Relaxed structures from a DFT study of Ti on Mo's site in MoS2 (P63/mmc)

They can include metastable forms and reference structures, such as a clean host or a free molecule. Learned potentials proposed many of the starting structures, and made any amorphous part.

A periodic cell (Mo17S36Ti), relaxed in r2SCAN+rVV10:
54
Lattice="9.5196 0 0 4.7598 8.2442 0 0 0 12.4361" pbc="T T T"
S 1.605 0.908 1.569
S 4.766 0.916 1.557
S 7.928 0.915 1.567
S 3.169 3.664 1.56
S 6.356 3.668 1.562
S 9.521 3.686 1.569
S 4.765 6.421 1.563
S 7.943 6.42 1.558
S 11.107 6.422 1.557
Mo 3.181 1.819 3.103
Mo 6.331 1.822 3.102
Ti 9.51 1.825 3.103
Mo 4.753 4.576 3.102
Mo 7.934 4.599 3.102
Mo 11.096 4.596 3.103
Mo 6.362 7.319 3.102
Mo 9.518 7.328 3.104
Mo 12.676 7.32 3.103
S 1.603 0.908 4.637
S 4.766 0.917 4.65
S 7.928 0.915 4.638
S 3.171 3.666 4.644
S 6.354 3.669 4.642
S 9.52 3.686 4.636
S 4.765 6.42 4.641
S 7.941 6.419 4.648
S 11.108 6.421 4.65
S 3.173 1.828 7.773
S 6.347 1.829 7.773
S 9.52 1.83 7.773
S 4.76 4.578 7.775
S 7.934 4.578 7.773
S 11.106 4.578 7.772
S 6.347 7.327 7.774
S 9.52 7.327 7.774
S 12.693 7.327 7.773
Mo 1.591 0.921 9.327
Mo 4.765 0.921 9.327
Mo 7.938 0.921 9.327
Mo 3.177 3.668 9.327
Mo 6.352 3.668 9.327
Mo 9.524 3.668 9.326
Mo 4.764 6.417 9.327
Mo 7.938 6.417 9.327
Mo 11.111 6.417 9.326
S 3.171 1.833 10.88
S 6.346 1.832 10.88
S 9.518 1.834 10.879
S 4.758 4.581 10.878
S 7.933 4.581 10.879
S 11.103 4.582 10.879
S 6.345 7.331 10.88
S 9.519 7.33 10.879
S 12.691 7.331 10.88

A periodic cell (Mo17S36Ti, atomic moments summing to 1.7 μB), relaxed in r2SCAN+rVV10:
54
Lattice="9.5196 0 0 4.7598 8.2442 0 0 0 12.4361" pbc="T T T"
S 4.757 0.919 1.55
S 7.95 6.42 1.548
S 11.1 6.411 1.548
S 1.598 0.904 1.554
S 7.928 0.913 1.564
S 3.18 3.669 1.556
S 6.356 3.665 1.558
S 9.516 3.686 1.555
S 4.765 6.427 1.559
Mo 3.177 1.834 3.104
Mo 6.317 1.826 3.107
Ti 9.522 1.833 3.104
Mo 4.762 4.584 3.103
Mo 7.939 4.604 3.105
Mo 11.106 4.583 3.104
Mo 6.375 7.319 3.1
Mo 9.521 7.33 3.104
Mo 12.666 7.305 3.099
S 7.927 0.914 4.642
S 6.356 3.666 4.649
S 4.764 6.426 4.645
S 1.599 0.904 4.651
S 4.755 0.917 4.658
S 3.179 3.671 4.651
S 9.515 3.684 4.654
S 7.948 6.423 4.659
S 11.103 6.412 4.659
S 3.174 1.831 7.774
S 6.346 1.83 7.773
S 9.519 1.831 7.773
S 4.76 4.579 7.774
S 7.933 4.579 7.773
S 11.105 4.578 7.772
S 6.346 7.327 7.773
S 9.519 7.328 7.774
S 12.693 7.329 7.773
Mo 1.591 0.92 9.325
Mo 4.764 0.921 9.327
Mo 7.938 0.92 9.326
Mo 3.177 3.668 9.326
Mo 6.351 3.668 9.326
Mo 9.524 3.668 9.326
Mo 4.764 6.417 9.326
Mo 7.937 6.416 9.326
Mo 11.111 6.416 9.325
S 3.171 1.832 10.879
S 6.347 1.832 10.879
S 9.518 1.832 10.879
S 4.758 4.581 10.878
S 7.932 4.58 10.878
S 11.106 4.581 10.878
S 6.346 7.329 10.879
S 9.519 7.327 10.878
S 12.691 7.329 10.878

A periodic cell (Mo17S36Ti, charge +2), relaxed in r2SCAN+rVV10:
54
Lattice="9.5196 0 0 4.7598 8.2442 0 0 0 12.4361" pbc="T T T"
S 7.966 6.421 1.549
S 1.611 0.9 1.564
S 4.771 0.927 1.562
S 7.936 0.911 1.578
S 3.194 3.672 1.562
S 6.368 3.667 1.567
S 9.523 3.709 1.575
S 4.775 6.432 1.559
S 11.108 6.412 1.557
Mo 3.186 1.837 3.106
Mo 6.328 1.829 3.121
Ti 9.529 1.835 3.107
Mo 4.773 4.589 3.108
Mo 7.942 4.618 3.117
Mo 11.116 4.589 3.111
Mo 6.388 7.312 3.095
Mo 9.53 7.333 3.108
Mo 12.676 7.309 3.094
S 1.62 0.898 4.64
S 7.929 0.916 4.64
S 9.521 3.695 4.649
S 4.773 6.434 4.646
S 4.762 0.92 4.655
S 3.19 3.678 4.654
S 6.369 3.67 4.657
S 7.957 6.434 4.665
S 11.118 6.419 4.657
S 3.188 1.84 7.781
S 6.356 1.838 7.782
S 9.53 1.84 7.781
S 4.772 4.585 7.781
S 7.947 4.587 7.781
S 11.114 4.585 7.78
S 6.357 7.333 7.78
S 9.53 7.336 7.783
S 12.707 7.337 7.78
Mo 1.605 0.928 9.324
Mo 4.778 0.93 9.33
Mo 7.953 0.93 9.327
Mo 3.192 3.677 9.327
Mo 6.365 3.676 9.326
Mo 9.537 3.677 9.33
Mo 4.778 6.425 9.328
Mo 7.95 6.424 9.328
Mo 11.126 6.424 9.326
S 3.18 1.837 10.874
S 6.362 1.839 10.874
S 9.532 1.837 10.873
S 4.77 4.588 10.873
S 7.942 4.587 10.874
S 11.121 4.588 10.873
S 6.359 7.337 10.874
S 9.532 7.332 10.873
S 12.703 7.334 10.873

A periodic cell (Mo17S36Ti, charge +2, atomic moments summing to 1.7 μB), relaxed in r2SCAN+rVV10:
54
Lattice="9.5196 0 0 4.7598 8.2442 0 0 0 12.4361" pbc="T T T"
S 7.95 6.422 1.549
S 1.599 0.902 1.561
S 4.756 0.919 1.556
S 7.928 0.913 1.572
S 3.18 3.673 1.557
S 6.357 3.666 1.559
S 9.515 3.692 1.56
S 4.764 6.427 1.561
S 11.103 6.412 1.554
Mo 3.172 1.832 3.101
Mo 6.318 1.825 3.101
Ti 9.519 1.831 3.103
Mo 4.761 4.583 3.102
Mo 7.939 4.603 3.102
Mo 11.102 4.581 3.104
Mo 6.377 7.319 3.103
Mo 9.52 7.329 3.102
Mo 12.665 7.306 3.103
S 1.603 0.9 4.644
S 4.757 0.92 4.648
S 7.928 0.912 4.633
S 3.182 3.669 4.648
S 6.355 3.666 4.646
S 9.514 3.687 4.645
S 4.765 6.428 4.643
S 7.95 6.421 4.656
S 11.102 6.411 4.652
S 3.171 1.831 7.779
S 6.346 1.831 7.779
S 9.518 1.832 7.78
S 4.758 4.58 7.781
S 7.932 4.579 7.78
S 11.104 4.58 7.78
S 6.344 7.329 7.78
S 9.519 7.327 7.781
S 12.691 7.328 7.78
Mo 1.591 0.922 9.327
Mo 4.766 0.922 9.325
Mo 7.939 0.921 9.327
Mo 3.179 3.669 9.327
Mo 6.352 3.669 9.326
Mo 9.525 3.669 9.326
Mo 4.765 6.418 9.327
Mo 7.938 6.417 9.327
Mo 11.112 6.417 9.328
S 3.172 1.83 10.873
S 6.345 1.83 10.873
S 9.519 1.83 10.873
S 4.759 4.578 10.873
S 7.932 4.578 10.873
S 11.105 4.578 10.873
S 6.345 7.328 10.873
S 9.518 7.327 10.873
S 12.692 7.328 10.874

A periodic cell (Mo17S36Ti, charge -2), relaxed in r2SCAN+rVV10:
54
Lattice="9.5196 0 0 4.7598 8.2442 0 0 0 12.4361" pbc="T T T"
S 1.576 0.907 1.573
S 4.748 0.907 1.558
S 7.913 0.907 1.573
S 3.152 3.655 1.578
S 6.336 3.658 1.579
S 9.505 3.664 1.573
S 4.747 6.41 1.58
S 7.923 6.41 1.574
S 11.089 6.41 1.562
Mo 3.172 1.811 3.123
Mo 6.308 1.817 3.123
Ti 9.496 1.818 3.124
Mo 4.74 4.569 3.122
Mo 7.916 4.584 3.122
Mo 11.086 4.588 3.123
Mo 6.34 7.311 3.123
Mo 9.504 7.321 3.122
Mo 12.66 7.304 3.124
S 1.578 0.906 4.674
S 4.748 0.906 4.686
S 7.913 0.906 4.674
S 3.153 3.655 4.667
S 6.336 3.659 4.666
S 9.505 3.664 4.674
S 4.747 6.409 4.667
S 7.924 6.409 4.671
S 11.09 6.41 4.683
S 3.173 1.833 7.766
S 6.347 1.832 7.766
S 9.52 1.833 7.766
S 4.759 4.581 7.766
S 7.933 4.58 7.767
S 11.105 4.58 7.766
S 6.346 7.329 7.767
S 9.519 7.329 7.767
S 12.693 7.33 7.765
Mo 1.591 0.92 9.322
Mo 4.764 0.921 9.323
Mo 7.938 0.92 9.322
Mo 3.177 3.668 9.323
Mo 6.35 3.667 9.323
Mo 9.524 3.668 9.324
Mo 4.763 6.416 9.323
Mo 7.936 6.416 9.323
Mo 11.111 6.416 9.322
S 3.173 1.831 10.88
S 6.348 1.831 10.88
S 9.52 1.831 10.88
S 4.76 4.579 10.88
S 7.933 4.579 10.88
S 11.106 4.58 10.88
S 6.346 7.329 10.879
S 9.52 7.327 10.879
S 12.693 7.329 10.879

A periodic cell (Mo17S36Ti, charge -1, atomic moments summing to 0.9 μB), relaxed in r2SCAN+rVV10:
54
Lattice="9.5196 0 0 4.7598 8.2442 0 0 0 12.4361" pbc="T T T"
S 4.765 0.917 1.55
S 1.601 0.911 1.562
S 7.928 0.915 1.561
S 3.169 3.665 1.56
S 6.355 3.669 1.561
S 9.521 3.684 1.562
S 4.765 6.42 1.561
S 7.942 6.42 1.556
S 11.106 6.422 1.55
Mo 3.185 1.819 3.103
Mo 6.329 1.825 3.103
Ti 9.512 1.826 3.103
Mo 4.755 4.577 3.103
Mo 7.934 4.598 3.103
Mo 11.099 4.598 3.103
Mo 6.361 7.319 3.103
Mo 9.519 7.329 3.103
Mo 12.677 7.317 3.103
S 1.601 0.91 4.644
S 7.928 0.914 4.645
S 3.17 3.665 4.647
S 6.355 3.668 4.645
S 9.521 3.682 4.644
S 4.765 6.419 4.645
S 4.766 0.916 4.657
S 7.942 6.419 4.651
S 11.107 6.421 4.656
S 3.173 1.831 7.771
S 6.347 1.831 7.771
S 9.519 1.832 7.771
S 4.759 4.579 7.772
S 7.933 4.579 7.771
S 11.105 4.579 7.771
S 6.346 7.328 7.771
S 9.52 7.328 7.772
S 12.693 7.329 7.771
Mo 1.591 0.92 9.326
Mo 4.764 0.92 9.326
Mo 7.938 0.92 9.326
Mo 3.177 3.668 9.326
Mo 6.351 3.668 9.326
Mo 9.524 3.668 9.326
Mo 4.764 6.417 9.326
Mo 7.937 6.416 9.326
Mo 11.111 6.416 9.325
S 3.172 1.832 10.881
S 6.346 1.832 10.881
S 9.519 1.832 10.881
S 4.759 4.58 10.88
S 7.933 4.58 10.88
S 11.105 4.58 10.881
S 6.346 7.329 10.881
S 9.52 7.328 10.88
S 12.692 7.329 10.881

A periodic cell (Mo17S36Ti, charge +1, atomic moments summing to 0.8 μB), relaxed in r2SCAN+rVV10:
54
Lattice="9.5196 0 0 4.7598 8.2442 0 0 0 12.4361" pbc="T T T"
S 1.594 0.901 1.569
S 4.755 0.918 1.562
S 7.921 0.909 1.576
S 3.172 3.665 1.563
S 6.351 3.663 1.567
S 9.51 3.688 1.572
S 4.76 6.425 1.565
S 7.945 6.417 1.554
S 11.095 6.41 1.558
Mo 3.17 1.827 3.108
Mo 6.315 1.822 3.114
Ti 9.511 1.827 3.111
Mo 4.753 4.579 3.107
Mo 7.929 4.605 3.112
Mo 11.096 4.585 3.109
Mo 6.367 7.313 3.102
Mo 9.513 7.327 3.108
Mo 12.662 7.308 3.102
S 1.598 0.901 4.646
S 7.917 0.911 4.643
S 9.509 3.688 4.649
S 4.758 6.424 4.646
S 4.75 0.916 4.655
S 3.17 3.67 4.652
S 6.35 3.666 4.651
S 7.94 6.423 4.66
S 11.099 6.414 4.656
S 3.175 1.83 7.773
S 6.346 1.829 7.772
S 9.52 1.831 7.772
S 4.76 4.577 7.774
S 7.934 4.578 7.772
S 11.105 4.577 7.771
S 6.347 7.326 7.773
S 9.519 7.328 7.774
S 12.694 7.328 7.771
Mo 1.592 0.921 9.322
Mo 4.765 0.922 9.324
Mo 7.939 0.922 9.322
Mo 3.178 3.669 9.322
Mo 6.352 3.669 9.322
Mo 9.525 3.669 9.323
Mo 4.765 6.418 9.322
Mo 7.938 6.417 9.323
Mo 11.112 6.417 9.321
S 3.17 1.833 10.873
S 6.347 1.833 10.873
S 9.518 1.833 10.872
S 4.758 4.582 10.871
S 7.931 4.581 10.872
S 11.105 4.583 10.872
S 6.345 7.331 10.873
S 9.519 7.328 10.872
S 12.69 7.33 10.872

A periodic cell (Mo37S76Ti), relaxed in r2SCAN+rVV10:
114
Lattice="-11.1062 -8.2442 0 1.5866 -13.7404 0 -3.1732 -5.4962 12.4361" pbc="T T T"
S -9.522 -12.8 1.547
S -6.347 -12.822 1.546
S -4.739 -10.083 1.549
S 0.001 -7.298 1.55
S -7.911 -21.081 1.572
S -9.521 -18.297 1.569
S -6.364 -18.333 1.557
S -4.777 -15.586 1.55
S -1.61 -15.586 1.554
S -7.939 -15.546 1.552
S -3.191 -12.838 1.553
S -0.017 -12.835 1.572
S -11.106 -10.056 1.556
S -7.91 -10.084 1.551
S -1.569 -10.082 1.555
S -6.321 -7.343 1.554
S -3.158 -7.332 1.55
S -4.771 -4.59 1.553
S -1.588 -4.565 1.551
Ti -9.524 -20.153 3.106
Mo -6.312 -20.174 3.106
Mo -7.935 -17.366 3.103
Mo -4.781 -17.419 3.104
Mo -3.196 -14.668 3.104
Mo -0.03 -14.674 3.105
Mo -9.521 -14.623 3.103
Mo -6.347 -14.646 3.103
Mo -11.108 -11.884 3.105
Mo -7.926 -11.908 3.104
Mo -4.766 -11.911 3.103
Mo -1.615 -11.921 3.103
Mo -9.487 -9.175 3.106
Mo -6.321 -9.173 3.105
Mo -3.152 -9.166 3.103
Mo 0.002 -9.119 3.102
Mo -4.74 -6.419 3.105
Mo -1.586 -6.392 3.103
Mo -3.186 -3.674 3.105
S -7.913 -21.08 4.64
S -9.522 -18.293 4.638
S -0.019 -12.834 4.638
S -6.366 -18.33 4.652
S -3.184 -18.33 4.656
S -4.778 -15.585 4.657
S -1.611 -15.586 4.654
S -11.105 -15.542 4.657
S -7.939 -15.545 4.655
S -9.523 -12.801 4.661
S -6.347 -12.822 4.661
S -3.191 -12.838 4.655
S -11.108 -10.057 4.654
S -7.91 -10.084 4.66
S -4.738 -10.083 4.66
S -1.568 -10.081 4.652
S -6.321 -7.342 4.656
S -3.157 -7.332 4.657
S -1.588 -4.566 4.658
S -11.104 -22.899 7.769
S -9.518 -20.152 7.769
S -6.346 -20.153 7.769
S -11.104 -17.405 7.769
S -7.932 -17.404 7.768
S -4.758 -17.405 7.77
S -1.584 -17.404 7.77
S -12.692 -14.657 7.771
S -9.518 -14.657 7.771
S -6.345 -14.657 7.771
S -3.171 -14.656 7.769
S -11.105 -11.907 7.771
S -7.933 -11.908 7.771
S -4.759 -11.909 7.77
S -1.585 -11.909 7.768
S -9.519 -9.159 7.77
S -6.346 -9.16 7.77
S -3.172 -9.161 7.769
S -4.758 -6.412 7.77
Mo -9.52 -23.816 9.327
Mo -11.106 -21.069 9.326
Mo -7.933 -21.068 9.327
Mo -12.693 -18.321 9.325
Mo -9.519 -18.321 9.325
Mo -6.345 -18.321 9.325
Mo -3.171 -18.321 9.325
Mo -11.107 -15.574 9.326
Mo -7.932 -15.573 9.326
Mo -4.758 -15.573 9.326
Mo -1.585 -15.572 9.326
Mo -12.693 -12.825 9.327
Mo -9.52 -12.824 9.327
Mo -6.347 -12.824 9.326
Mo -3.173 -12.825 9.326
Mo -7.934 -10.076 9.326
Mo -4.761 -10.077 9.325
Mo -6.346 -7.328 9.326
Mo -3.174 -7.329 9.326
S -11.106 -22.899 10.883
S -7.933 -22.899 10.883
S -12.692 -20.151 10.881
S -9.519 -20.151 10.882
S -6.344 -20.15 10.882
S -11.106 -17.403 10.88
S -7.931 -17.403 10.881
S -4.757 -17.403 10.882
S -1.585 -17.402 10.883
S -12.693 -14.654 10.883
S -9.519 -14.655 10.882
S -6.345 -14.655 10.882
S -3.171 -14.655 10.883
S -11.106 -11.907 10.884
S -7.933 -11.906 10.882
S -4.759 -11.906 10.881
S -6.346 -9.158 10.882
S -3.174 -9.159 10.881
S -4.759 -6.41 10.883

A periodic cell (Mo37S76Ti, charge -2), relaxed in r2SCAN+rVV10:
114
Lattice="-11.1062 -8.2442 0 1.5866 -13.7404 0 -3.1732 -5.4962 12.4361" pbc="T T T"
S -7.941 -21.082 1.566
S -9.537 -18.32 1.567
S -6.372 -18.335 1.566
S -7.954 -15.57 1.56
S -4.786 -15.587 1.563
S -1.614 -15.585 1.56
S -9.535 -12.818 1.562
S -6.362 -12.832 1.559
S -3.194 -12.841 1.559
S -0.023 -12.837 1.566
S -11.123 -10.073 1.565
S -7.938 -10.085 1.558
S -4.764 -10.091 1.564
S -1.592 -10.089 1.566
S -6.353 -7.345 1.561
S -3.179 -7.338 1.564
S -0.013 -7.323 1.56
S -4.783 -4.595 1.563
S -1.605 -4.578 1.564
Ti -9.534 -20.162 3.118
Mo -6.34 -20.165 3.118
Mo -7.942 -17.392 3.118
Mo -4.782 -17.417 3.118
Mo -6.368 -14.658 3.117
Mo -3.201 -14.67 3.117
Mo -0.031 -14.678 3.118
Mo -9.534 -14.646 3.118
Mo -11.122 -11.905 3.118
Mo -7.94 -11.911 3.117
Mo -4.775 -11.925 3.118
Mo -1.621 -11.921 3.118
Mo -9.519 -9.184 3.118
Mo -6.347 -9.175 3.118
Mo -3.178 -9.17 3.118
Mo -0.022 -9.143 3.118
Mo -4.767 -6.429 3.118
Mo -1.597 -6.406 3.118
Mo -3.201 -3.672 3.118
S -7.94 -21.083 4.67
S -9.537 -18.32 4.668
S -6.371 -18.334 4.67
S -3.196 -18.336 4.671
S -11.12 -15.567 4.675
S -7.954 -15.57 4.675
S -4.786 -15.586 4.671
S -1.614 -15.585 4.675
S -9.535 -12.819 4.673
S -6.362 -12.832 4.675
S -3.195 -12.841 4.676
S -0.023 -12.838 4.669
S -11.123 -10.073 4.67
S -7.938 -10.085 4.676
S -4.764 -10.091 4.672
S -1.592 -10.09 4.67
S -6.353 -7.345 4.675
S -3.179 -7.338 4.671
S -1.605 -4.578 4.671
S -11.105 -22.9 7.772
S -9.519 -20.151 7.769
S -6.345 -20.15 7.771
S -11.105 -17.403 7.771
S -7.932 -17.404 7.771
S -4.758 -17.403 7.773
S -1.585 -17.403 7.775
S -12.692 -14.654 7.774
S -9.519 -14.655 7.773
S -6.345 -14.656 7.774
S -3.171 -14.656 7.774
S -11.106 -11.907 7.774
S -7.933 -11.907 7.774
S -4.758 -11.908 7.774
S -1.585 -11.908 7.771
S -9.519 -9.159 7.771
S -6.345 -9.159 7.773
S -3.172 -9.159 7.772
S -4.759 -6.41 7.774
Mo -9.52 -23.817 9.331
Mo -11.105 -21.07 9.329
Mo -7.933 -21.069 9.328
Mo -12.693 -18.322 9.33
Mo -9.52 -18.321 9.328
Mo -6.346 -18.32 9.331
Mo -3.173 -18.32 9.332
Mo -11.107 -15.573 9.33
Mo -7.933 -15.573 9.33
Mo -4.759 -15.573 9.331
Mo -1.585 -15.573 9.332
Mo -12.693 -12.825 9.332
Mo -9.521 -12.825 9.332
Mo -6.347 -12.825 9.331
Mo -3.172 -12.825 9.331
Mo -7.934 -10.076 9.33
Mo -4.76 -10.077 9.331
Mo -6.346 -7.328 9.33
Mo -3.174 -7.329 9.331
S -11.105 -22.899 10.889
S -7.932 -22.899 10.888
S -12.691 -20.152 10.888
S -9.518 -20.152 10.886
S -6.346 -20.151 10.887
S -11.105 -17.404 10.887
S -7.933 -17.404 10.887
S -4.758 -17.403 10.89
S -1.585 -17.403 10.891
S -12.692 -14.655 10.889
S -9.519 -14.656 10.888
S -6.346 -14.656 10.889
S -3.171 -14.656 10.89
S -11.106 -11.907 10.89
S -7.932 -11.907 10.888
S -4.758 -11.908 10.888
S -6.346 -9.159 10.887
S -3.172 -9.159 10.888
S -4.759 -6.411 10.89

A periodic cell (Mo37S76Ti, charge -1, atomic moments summing to 0.9 μB), relaxed in r2SCAN+rVV10:
114
Lattice="-11.1062 -8.2442 0 1.5866 -13.7404 0 -3.1732 -5.4962 12.4361" pbc="T T T"
S -9.521 -12.803 1.549
S -6.346 -12.822 1.547
S -7.914 -10.081 1.55
S -7.914 -21.078 1.567
S -9.52 -18.299 1.567
S -6.36 -18.329 1.557
S -7.938 -15.551 1.551
S -4.774 -15.582 1.552
S -1.605 -15.582 1.552
S -3.186 -12.836 1.551
S -0.015 -12.833 1.566
S -11.107 -10.06 1.555
S -4.742 -10.083 1.551
S -1.572 -10.081 1.555
S -6.325 -7.34 1.552
S -3.159 -7.33 1.552
S 0.002 -7.304 1.55
S -4.768 -4.588 1.553
S -1.589 -4.566 1.552
Ti -9.523 -20.153 3.107
Mo -6.314 -20.167 3.107
Mo -7.93 -17.371 3.106
Mo -4.773 -17.413 3.107
Mo -3.191 -14.665 3.106
Mo -0.023 -14.673 3.107
Mo -9.52 -14.627 3.106
Mo -6.348 -14.646 3.106
Mo -11.107 -11.889 3.106
Mo -7.924 -11.905 3.106
Mo -4.763 -11.913 3.106
Mo -1.612 -11.917 3.106
Mo -9.493 -9.176 3.107
Mo -6.324 -9.17 3.107
Mo -3.156 -9.164 3.106
Mo -0.002 -9.124 3.106
Mo -4.743 -6.419 3.107
Mo -1.583 -6.394 3.106
Mo -3.185 -3.669 3.107
S -7.915 -21.078 4.647
S -9.521 -18.298 4.646
S -0.015 -12.833 4.647
S -6.36 -18.328 4.656
S -3.182 -18.329 4.66
S -7.938 -15.55 4.661
S -4.774 -15.582 4.66
S -1.605 -15.582 4.66
S -11.104 -15.548 4.662
S -9.521 -12.804 4.663
S -6.346 -12.822 4.665
S -3.186 -12.836 4.661
S -11.107 -10.06 4.658
S -7.914 -10.081 4.664
S -4.742 -10.083 4.662
S -1.572 -10.081 4.657
S -6.325 -7.34 4.662
S -3.159 -7.331 4.661
S -1.589 -4.567 4.661
S -11.105 -22.899 7.768
S -9.518 -20.152 7.768
S -6.346 -20.152 7.768
S -11.105 -17.404 7.768
S -7.932 -17.404 7.768
S -4.758 -17.404 7.769
S -1.585 -17.403 7.77
S -12.692 -14.655 7.77
S -9.519 -14.656 7.77
S -6.345 -14.656 7.77
S -3.171 -14.656 7.769
S -11.105 -11.907 7.77
S -7.933 -11.907 7.77
S -4.758 -11.908 7.769
S -1.585 -11.908 7.768
S -9.519 -9.158 7.769
S -6.346 -9.159 7.769
S -3.172 -9.16 7.769
S -4.759 -6.411 7.77
Mo -9.52 -23.817 9.327
Mo -11.106 -21.069 9.326
Mo -7.933 -21.069 9.326
Mo -12.693 -18.321 9.325
Mo -9.519 -18.321 9.325
Mo -6.346 -18.321 9.326
Mo -3.172 -18.321 9.327
Mo -11.107 -15.573 9.326
Mo -7.933 -15.573 9.326
Mo -4.759 -15.573 9.326
Mo -1.585 -15.573 9.327
Mo -12.693 -12.825 9.328
Mo -9.52 -12.824 9.327
Mo -6.347 -12.825 9.326
Mo -3.173 -12.825 9.326
Mo -7.934 -10.076 9.326
Mo -4.76 -10.077 9.326
Mo -6.346 -7.328 9.326
Mo -3.174 -7.329 9.327
S -11.105 -22.899 10.885
S -7.933 -22.899 10.884
S -12.692 -20.152 10.883
S -9.519 -20.151 10.883
S -6.345 -20.151 10.883
S -11.105 -17.404 10.882
S -7.932 -17.404 10.883
S -4.758 -17.403 10.885
S -1.585 -17.403 10.885
S -12.692 -14.655 10.885
S -9.519 -14.655 10.883
S -6.345 -14.655 10.883
S -3.171 -14.656 10.885
S -11.106 -11.907 10.885
S -7.933 -11.906 10.884
S -4.759 -11.907 10.883
S -6.346 -9.159 10.883
S -3.173 -9.159 10.883
S -4.759 -6.41 10.885

A periodic cell (Mo17S36Ti, charge +1, net moment 1 μB), relaxed in HSE06:
54
Lattice="9.5196 0 0 4.7598 8.2442 0 0 0 12.4361" pbc="T T T"
S 1.596 0.898 1.586
S 4.75 0.914 1.576
S 7.918 0.907 1.598
S 3.171 3.664 1.58
S 6.351 3.66 1.584
S 9.508 3.688 1.586
S 4.758 6.424 1.584
S 7.945 6.418 1.566
S 11.092 6.408 1.573
Mo 3.174 1.829 3.108
Mo 6.304 1.821 3.111
Ti 9.514 1.831 3.109
Mo 4.754 4.578 3.107
Mo 7.931 4.613 3.11
Mo 11.099 4.586 3.107
Mo 6.377 7.309 3.104
Mo 9.512 7.327 3.108
Mo 12.654 7.299 3.104
S 1.596 0.899 4.628
S 4.747 0.914 4.64
S 7.916 0.91 4.618
S 3.169 3.669 4.635
S 6.351 3.664 4.633
S 9.507 3.69 4.631
S 4.756 6.425 4.628
S 7.942 6.423 4.648
S 11.094 6.41 4.641
S 3.176 1.83 7.791
S 6.347 1.83 7.791
S 9.521 1.831 7.791
S 4.761 4.579 7.792
S 7.936 4.579 7.791
S 11.107 4.578 7.79
S 6.348 7.328 7.791
S 9.521 7.329 7.791
S 12.695 7.329 7.79
Mo 1.592 0.921 9.323
Mo 4.765 0.921 9.325
Mo 7.939 0.921 9.323
Mo 3.178 3.669 9.323
Mo 6.353 3.669 9.323
Mo 9.525 3.669 9.323
Mo 4.765 6.419 9.323
Mo 7.938 6.417 9.323
Mo 11.111 6.417 9.321
S 3.172 1.834 10.856
S 6.348 1.835 10.856
S 9.519 1.834 10.855
S 4.759 4.583 10.854
S 7.933 4.583 10.854
S 11.106 4.584 10.854
S 6.347 7.332 10.855
S 9.52 7.33 10.855
S 12.691 7.331 10.854

A periodic cell (Mo17S36Ti, charge -1, net moment 1 μB), relaxed in HSE06:
54
Lattice="9.5196 0 0 4.7598 8.2442 0 0 0 12.4361" pbc="T T T"
S 1.599 0.91 1.581
S 4.764 0.916 1.568
S 7.926 0.914 1.58
S 3.168 3.664 1.579
S 6.353 3.667 1.58
S 9.519 3.682 1.581
S 4.763 6.419 1.58
S 7.94 6.419 1.575
S 11.105 6.42 1.569
Mo 3.184 1.819 3.103
Mo 6.329 1.825 3.103
Ti 9.512 1.825 3.103
Mo 4.755 4.577 3.103
Mo 7.933 4.598 3.103
Mo 11.099 4.597 3.103
Mo 6.361 7.319 3.103
Mo 9.519 7.329 3.103
Mo 12.677 7.317 3.103
S 1.6 0.909 4.625
S 4.764 0.915 4.639
S 7.927 0.913 4.626
S 3.168 3.664 4.628
S 6.353 3.667 4.626
S 9.519 3.681 4.625
S 4.764 6.418 4.626
S 7.94 6.418 4.632
S 11.106 6.42 4.637
S 3.174 1.832 7.79
S 6.348 1.832 7.79
S 9.521 1.833 7.79
S 4.761 4.58 7.79
S 7.934 4.58 7.79
S 11.107 4.58 7.79
S 6.348 7.329 7.79
S 9.521 7.329 7.791
S 12.694 7.33 7.79
Mo 1.591 0.92 9.326
Mo 4.764 0.921 9.326
Mo 7.938 0.921 9.326
Mo 3.177 3.668 9.326
Mo 6.351 3.668 9.326
Mo 9.524 3.668 9.326
Mo 4.764 6.417 9.326
Mo 7.937 6.416 9.326
Mo 11.111 6.416 9.326
S 3.174 1.833 10.863
S 6.348 1.833 10.862
S 9.521 1.833 10.862
S 4.76 4.581 10.861
S 7.934 4.581 10.861
S 11.106 4.582 10.862
S 6.347 7.33 10.862
S 9.521 7.33 10.861
S 12.693 7.331 10.862

A periodic cell (Mo17S36Ti, charge -2), relaxed in HSE06:
54
Lattice="9.5196 0 0 4.7598 8.2442 0 0 0 12.4361" pbc="T T T"
S 1.575 0.906 1.592
S 4.746 0.906 1.577
S 7.911 0.906 1.592
S 3.151 3.654 1.597
S 6.335 3.657 1.598
S 9.504 3.663 1.591
S 4.745 6.409 1.599
S 7.922 6.409 1.593
S 11.088 6.409 1.581
Mo 3.172 1.811 3.123
Mo 6.308 1.817 3.123
Ti 9.496 1.818 3.124
Mo 4.74 4.569 3.122
Mo 7.915 4.584 3.122
Mo 11.086 4.588 3.123
Mo 6.34 7.311 3.123
Mo 9.504 7.321 3.122
Mo 12.66 7.304 3.124
S 3.151 3.654 4.648
S 6.335 3.658 4.648
S 4.746 6.407 4.648
S 1.577 0.904 4.655
S 4.746 0.905 4.668
S 7.912 0.905 4.655
S 9.503 3.663 4.655
S 7.923 6.408 4.652
S 11.088 6.409 4.664
S 3.174 1.834 7.785
S 6.349 1.833 7.785
S 9.521 1.834 7.784
S 4.761 4.582 7.785
S 7.935 4.581 7.786
S 11.107 4.581 7.785
S 6.347 7.33 7.786
S 9.52 7.33 7.786
S 12.695 7.331 7.784
Mo 1.591 0.92 9.322
Mo 4.764 0.921 9.323
Mo 7.938 0.921 9.322
Mo 3.177 3.668 9.323
Mo 6.35 3.668 9.323
Mo 9.524 3.668 9.324
Mo 4.764 6.416 9.323
Mo 7.937 6.416 9.323
Mo 11.112 6.416 9.322
S 3.174 1.833 10.861
S 6.349 1.832 10.861
S 9.521 1.832 10.861
S 4.761 4.581 10.861
S 7.934 4.58 10.861
S 11.108 4.581 10.861
S 6.347 7.33 10.86
S 9.522 7.329 10.86
S 12.695 7.33 10.86
